Crystal record: KVCl6 (F-43m)

The starting structure is a calculated one, made by putting other elements into a structure from the Materials Project or the Crystallography Open Database and relaxing it with the learned potential PET-OMat.

We optimised the atoms and lattice with plane-wave HSE06 in our DFT code, keeping the symmetry. We then ran SCAN+rVV10 (VASP) on the result. For comparison we relaxed it with r2SCAN (our DFT code) and the machine-learned potential PET-OMat-S.

Computing times, on virtual CPUs of a shared AMD EPYC server
Method | k-points | One run
HSE06 (our DFT code) | 4×4×4 | 48 s on 2 CPUs
r2SCAN (our DFT code) | 4×4×4 | 23 s on 1 CPU
SCAN+rVV10 (VASP) | 4×4×4 | not given
r2SCAN+D3(BJ)-ATM (our DFT code) | 4×4×4 | 11 s on 1 CPU
HISS (our DFT code) | 3×3×3 | 36 s on 1 CPU
PET-OMat-S | n/a | under 1 s on 1 CPU
One run is the wall time to compute the 8-atom cell from scratch, at fixed geometry with those k-points, plus any analysis of its bands, orbitals and charges, which differs between methods.

SCAN+rVV10 is the meta-GGA SCAN with nonlocal correlation for dispersion forces. SCAN+rVV10 typically makes a semiconductor's gap 0.8 eV too narrow.

{"space_group": "F-43m (No. 216)", "abc_angstrom": [9.907, 9.907, 9.907], "angles": [90, 90, 90], "sites": [["Cl", "24g", 0.0232, 0.25, 0.25], ["K", "4a", 0, 0, 0], ["V", "4c", 0.25, 0.25, 0.25]]}

At 0 K, PBEsol in our DFT code finds a vibration that is very soft or unstable.

Property | Method and value
Band gap (eV) | HSE06 gives 1.98, r2SCAN gives 0.93, SCAN+rVV10 gives 1.07
Formation energy (eV/atom) | HSE06 gives −1.313, r2SCAN gives −1.463, PET-OMat-S gives −1.440
Volume per atom (Å³) | HSE06 gives 30.38, r2SCAN gives 28.48, PET-OMat-S gives 30.81
Bulk modulus (GPa) | PET-OMat-S gives 7
Shear modulus (GPa) | PET-OMat-S gives 3
Debye temperature from elasticity (K) | PET-OMat-S gives 137
Highest TO phonon at Γ (cm⁻¹) | PET-OMat-S gives 335

In HSE06 the gap is nearly direct.